Relaxed structures: HfS2

Sheets with different numbers of (0001) layers were taken from layered HfS2, stacked as in the bulk. Each sheet stands free in vacuum, and its atoms and in-plane lattice relaxed.

A sheet of HfS2 (P-3m1), 3 layers, relaxed in PBE+D3(BJ) (GPAW):
9
Lattice="3.6083 0 0 -1.8041 3.1249 0 0 0 27.4197" pbc="T T F"
S 0 2.083 6.472
Hf 0 0 7.934
S 1.804 1.042 9.393
S 0 2.083 12.252
Hf 0 0 13.71
S 1.804 1.042 15.168
S 0 2.083 18.027
Hf 0 0 19.486
S 1.804 1.042 20.947

A sheet of HfS2 (P-3m1), 5 layers, relaxed in PBE+D3(BJ) (GPAW):
15
Lattice="3.6071 0 0 -1.8036 3.1239 0 0 0 38.931" pbc="T T F"
S 0 2.083 6.491
Hf 0 0 7.954
S 1.804 1.041 9.413
S 0 2.083 12.263
Hf 0 0 13.721
S 1.804 1.041 15.179
S 0 2.083 18.008
Hf 0 0 19.466
S 1.804 1.041 20.923
S 0 2.083 23.752
Hf 0 0 25.21
S 1.804 1.041 26.668
S 0 2.083 29.518
Hf 0 0 30.977
S 1.804 1.041 32.44
